Relaxed structures: Mg2Cd3STe4

Films of Mg2Cd3STe4 with (11-20) faces were cut to different thicknesses. Each has the bulk's composition, and bare surfaces. Indices refer to the conventional cell of the ordered crystal (R3m). The in-plane lattice was held at the bulk's, and all atoms relaxed.

Mg2Cd3STe4 (R3m), relaxed in HSE06:
{"group": "R3m", "cell": {"a": 4.503, "c": 55.394}, "sites": [["Cd", "3a", 0, 0, 0.0055], ["Cd", "3a", 0, 0, 0.2006], ["Cd", "3a", 0, 0, 0.7973], ["Mg", "3a", 0, 0, 0.3946], ["Mg", "3a", 0, 0, 0.6024], ["S", "3a", 0, 0, 0.0515], ["Te", "3a", 0, 0, 0.2518], ["Te", "3a", 0, 0, 0.445], ["Te", "3a", 0, 0, 0.6529], ["Te", "3a", 0, 0, 0.8484]]}

Mg2Cd3STe4 (R3m), relaxed in PBEsol:
{"group": "R3m", "cell": {"a": 4.469, "c": 54.846}, "sites": [["Cd", "3a", 0, 0, 0.2028], ["Cd", "3a", 0, 0, 0.7997], ["Cd", "3a", 0, 0, 0.9942], ["Mg", "3a", 0, 0, 0.3976], ["Mg", "3a", 0, 0, 0.6057], ["S", "3a", 0, 0, 0.9482], ["Te", "3a", 0, 0, 0.1517], ["Te", "3a", 0, 0, 0.3467], ["Te", "3a", 0, 0, 0.5548], ["Te", "3a", 0, 0, 0.7485]]}

Mg2Cd3STe4 (R3m), relaxed in r2SCAN:
{"group": "R3m", "cell": {"a": 4.501, "c": 55.386}, "sites": [["Cd", "3a", 0, 0, 0.2027], ["Cd", "3a", 0, 0, 0.7994], ["Cd", "3a", 0, 0, 0.9944], ["Mg", "3a", 0, 0, 0.3976], ["Mg", "3a", 0, 0, 0.6055], ["S", "3a", 0, 0, 0.9484], ["Te", "3a", 0, 0, 0.1516], ["Te", "3a", 0, 0, 0.3471], ["Te", "3a", 0, 0, 0.555], ["Te", "3a", 0, 0, 0.7482]]}

The (11-20) surface of Mg2Cd3STe4 (R3m), 4.5 Å film, relaxed in HSE06:
20
Lattice="18.647 0.006 0 -1.0901 7.7236 0 0 0 15.2346" pbc="T T F"
Te 7.832 4.941 6.139
Te 12.303 0.405 6.193
Te 4.492 1.726 6.191
Te 0.204 6.114 6.152
S 15.524 3.277 6.897
Cd 6.949 2.537 7.239
Cd 10.288 5.706 7.211
Mg 14.724 1.076 7.325
Mg 2.524 7.089 7.282
Cd 17.878 3.849 7.425
Cd 17.333 7.711 7.81
Mg 14.179 4.938 7.91
Cd 10.833 1.844 8.023
Mg 3.069 3.227 7.952
Cd 6.404 6.399 7.995
S 14.979 7.139 8.337
Te 11.757 4.267 9.042
Te 3.947 5.588 9.044
Te 8.377 1.079 9.096
Te 0.749 2.252 9.083

The (11-20) surface of Mg2Cd3STe4 (R3m), 4.5 Å film, relaxed in PBEsol:
20
Lattice="18.4632 0 0 -1.0818 7.6648 0 0 0 15.2346" pbc="T T F"
Te 7.748 4.909 6.147
Te 12.183 0.36 6.19
Te 4.451 1.742 6.156
Te 0.213 6.036 6.158
S 15.383 3.25 6.831
Cd 10.18 5.636 7.244
Cd 6.868 2.531 7.254
Mg 2.476 7.096 7.34
Mg 14.582 1.064 7.352
Cd 17.708 3.785 7.437
Cd 17.168 7.617 7.798
Mg 3.017 3.264 7.895
Mg 14.041 4.897 7.883
Cd 10.72 1.803 7.991
Cd 6.327 6.363 7.981
S 14.843 7.082 8.404
Te 11.642 4.192 9.044
Te 8.289 1.077 9.088
Te 0.754 2.204 9.077
Te 3.91 5.575 9.079

The (11-20) surface of Mg2Cd3STe4 (R3m), 4.5 Å film, relaxed in r2SCAN:
20
Lattice="18.6452 0.0072 0 -1.0895 7.7193 0 0 0 15.2346" pbc="T T F"
Te 7.834 4.934 6.127
Te 0.209 6.101 6.146
Te 12.294 0.414 6.187
Te 4.502 1.718 6.19
S 15.525 3.275 6.904
Cd 10.276 5.717 7.223
Mg 14.717 1.077 7.33
Cd 6.951 2.54 7.254
Mg 2.527 7.081 7.287
Cd 17.879 3.848 7.438
Cd 17.334 7.707 7.796
Mg 3.071 3.221 7.947
Mg 14.172 4.937 7.905
Cd 10.82 1.857 8.012
Cd 6.406 6.4 7.98
S 14.98 7.135 8.33
Te 11.749 4.274 9.048
Te 3.958 5.577 9.044
Te 8.379 1.074 9.107
Te 0.754 2.241 9.089

The (11-20) surface of Mg2Cd3STe4 (R3m), 6.7 Å film, relaxed in HSE06:
30
Lattice="18.647 0.006 0 -1.0901 7.7236 0 0 0 17.4693" pbc="T T F"
Te 12.336 0.478 6.232
Te 7.684 5.083 6.205
Te -0.175 6.535 6.225
Te 4.326 1.897 6.269
S 15.386 3.312 6.772
Cd 10.317 5.672 6.844
Cd 6.965 2.493 6.875
Cd 17.753 3.984 6.928
Mg 2.445 7.078 6.861
Mg 14.902 0.976 7.078
Te 8.471 1.053 8.735
Cd 11.355 1.391 8.735
Te 0.64 2.491 8.735
Mg 3.431 2.867 8.735
Te 11.764 4.212 8.735
Mg 14.556 4.562 8.735
Te 3.87 5.646 8.735
Cd 6.761 5.99 8.735
S 14.862 7.196 8.735
Cd 17.475 7.459 8.735
Mg 14.902 0.976 10.392
Cd 17.753 3.984 10.541
Cd 6.965 2.493 10.595
Cd 10.317 5.672 10.625
Mg 2.445 7.078 10.609
S 15.386 3.312 10.698
Te 12.336 0.478 11.237
Te 4.326 1.897 11.2
Te -0.175 6.535 11.244
Te 7.684 5.083 11.264

The (11-20) surface of Mg2Cd3STe4 (R3m), 6.7 Å film, relaxed in PBEsol:
30
Lattice="18.4632 0 0 -1.0818 7.6648 0 0 0 17.4693" pbc="T T F"
Te 12.188 0.475 6.234
Te 7.597 5.045 6.218
Te -0.201 6.487 6.232
Te 4.295 1.899 6.254
S 15.225 3.298 6.753
Cd 6.9 2.48 6.933
Cd 10.195 5.636 6.901
Mg 2.414 7.032 6.884
Cd 17.574 3.955 6.988
Mg 14.752 0.964 7.089
Te 8.409 1.021 8.735
Cd 11.262 1.354 8.735
Te 0.647 2.446 8.735
Mg 3.434 2.827 8.735
Te 11.646 4.156 8.735
Mg 14.428 4.529 8.735
Te 3.854 5.596 8.735
Cd 6.708 5.922 8.735
S 14.723 7.123 8.735
Cd 17.309 7.37 8.735
Mg 14.752 0.964 10.38
Cd 6.9 2.48 10.537
Cd 17.574 3.955 10.481
Cd 10.195 5.636 10.568
Mg 2.414 7.032 10.585
S 15.225 3.298 10.717
Te 12.188 0.475 11.236
Te 4.295 1.899 11.215
Te -0.201 6.487 11.238
Te 7.597 5.045 11.252

The (11-20) surface of Mg2Cd3STe4 (R3m), 6.7 Å film, relaxed in r2SCAN:
30
Lattice="18.6452 0.0072 0 -1.0895 7.7193 0 0 0 17.4693" pbc="T T F"
Te 12.337 0.477 6.222
Te 7.677 5.081 6.199
Te -0.179 6.531 6.217
Te 4.33 1.9 6.268
S 15.381 3.315 6.773
Cd 6.963 2.497 6.901
Cd 10.301 5.679 6.868
Mg 2.445 7.076 6.857
Cd 17.747 3.991 6.954
Mg 14.905 0.977 7.073
Te 8.487 1.043 8.735
Cd 11.374 1.375 8.735
Te 0.645 2.477 8.735
Mg 3.435 2.87 8.735
Te 11.761 4.202 8.735
Mg 14.551 4.57 8.735
Te 3.87 5.648 8.735
Cd 6.767 5.974 8.735
S 14.862 7.191 8.735
Cd 17.48 7.437 8.735
Mg 14.905 0.977 10.396
Cd 17.747 3.991 10.516
Cd 6.963 2.497 10.568
Cd 10.301 5.679 10.602
Mg 2.445 7.076 10.612
S 15.381 3.315 10.696
Te 12.337 0.477 11.247
Te 4.33 1.9 11.202
Te 7.677 5.081 11.27
Te -0.179 6.531 11.252

The (11-20) surface of Mg2Cd3STe4 (R3m), 8.9 Å film, relaxed in HSE06:
40
Lattice="18.647 0.006 0 -1.0901 7.7236 0 0 0 19.7039" pbc="T T F"
Te 12.353 0.471 6.143
Te 7.761 5.06 6.091
Te -0.17 6.493 6.12
Te 4.287 1.899 6.187
Cd 6.88 2.564 6.93
S 15.389 3.32 6.921
Cd 10.33 5.717 6.949
Mg 2.373 7.133 6.974
Cd 17.753 4.025 7.076
Mg 14.784 1.024 7.31
Cd 11.17 1.512 8.457
Cd 6.709 6.079 8.478
Cd 17.394 7.522 8.508
Mg 3.354 2.932 8.568
Te 8.359 1.119 8.785
Te 11.763 4.262 8.839
Mg 14.56 4.626 8.775
Te 3.872 5.675 8.763
S 14.841 7.221 8.842
Te 0.585 2.506 8.865
Te 0.04 6.368 10.838
Te 12.308 0.401 10.865
Mg 15.105 0.764 10.929
Te 4.417 1.814 10.941
S 15.386 3.36 10.862
Te 7.814 4.98 10.919
Mg 2.809 6.794 11.136
Cd 7.254 2.217 11.225
Cd 17.939 3.66 11.196
Cd 10.625 5.374 11.247
Mg 14.239 4.886 12.394
Cd 18.298 0.163 12.628
Mg 2.918 3.272 12.73
Cd 10.876 1.855 12.755
Cd 6.335 6.426 12.774
S 14.844 7.182 12.783
Te 3.742 5.761 13.517
Te 8.306 1.199 13.613
Te 0.375 2.631 13.584
Te 11.808 4.333 13.561

The (11-20) surface of Mg2Cd3STe4 (R3m), 8.9 Å film, relaxed in PBEsol:
40
Lattice="18.4632 0 0 -1.0818 7.6648 0 0 0 19.7039" pbc="T T F"
Te 7.685 5.019 6.114
Te -0.189 6.438 6.136
Te 12.205 0.458 6.15
Te 4.255 1.894 6.167
S 15.23 3.305 6.891
Cd 6.803 2.557 6.993
Cd 10.212 5.68 7.024
Mg 2.331 7.102 7.041
Cd 17.575 3.996 7.146
Mg 14.616 1.023 7.355
Cd 11.06 1.483 8.46
Cd 6.66 6.022 8.489
Cd 17.223 7.441 8.513
Mg 3.34 2.909 8.55
Te 8.283 1.099 8.805
Mg 14.432 4.591 8.768
Te 3.858 5.633 8.792
Te 0.584 2.466 8.892
Te 11.644 4.209 8.866
S 14.699 7.155 8.866
Te 12.185 0.376 10.838
S 15.24 3.322 10.838
Te 0.043 6.299 10.812
Mg 14.973 0.759 10.936
Te 4.399 1.801 10.912
Te 7.742 4.931 10.899
Cd 7.201 2.189 11.215
Cd 17.763 3.609 11.191
Cd 10.519 5.316 11.244
Mg 2.799 6.741 11.154
Mg 14.075 4.856 12.349
Cd 18.116 0.163 12.558
Cd 10.753 1.848 12.68
Mg 2.872 3.27 12.663
Cd 6.262 6.39 12.71
S 14.689 7.137 12.813
Te 3.715 5.726 13.537
Te 8.226 1.186 13.59
Te 0.352 2.605 13.567
Te 11.664 4.291 13.554

The (11-20) surface of Mg2Cd3STe4 (R3m), 8.9 Å film, relaxed in r2SCAN:
40
Lattice="18.6452 0.0072 0 -1.0895 7.7193 0 0 0 19.7039" pbc="T T F"
Te 12.348 0.471 6.13
Te 7.761 5.057 6.082
Te -0.173 6.487 6.109
Te 4.288 1.904 6.187
S 15.389 3.323 6.926
Cd 6.873 2.574 6.958
Cd 10.315 5.727 6.977
Mg 2.372 7.133 6.969
Cd 17.752 4.035 7.105
Mg 14.781 1.026 7.303
Cd 11.175 1.504 8.452
Cd 6.716 6.067 8.475
Cd 17.393 7.505 8.503
Mg 3.357 2.932 8.573
Te 8.364 1.112 8.79
Te 11.763 4.256 8.843
Mg 14.56 4.629 8.779
Te 3.876 5.676 8.757
S 14.837 7.218 8.839
Te 0.588 2.493 8.874
Te 0.043 6.352 10.83
Te 12.307 0.397 10.861
Mg 15.105 0.77 10.925
Te 4.421 1.816 10.947
S 15.382 3.358 10.865
Te 7.82 4.972 10.913
Mg 2.812 6.792 11.131
Cd 7.261 2.207 11.229
Cd 17.938 3.645 11.201
Cd 10.63 5.364 11.252
Mg 14.236 4.885 12.401
Cd 18.297 0.175 12.599
Cd 10.86 1.867 12.727
Mg 2.917 3.273 12.735
Cd 6.328 6.434 12.746
S 14.845 7.183 12.778
Te 3.743 5.764 13.517
Te 8.306 1.198 13.622
Te 0.372 2.628 13.595
Te 11.803 4.33 13.574
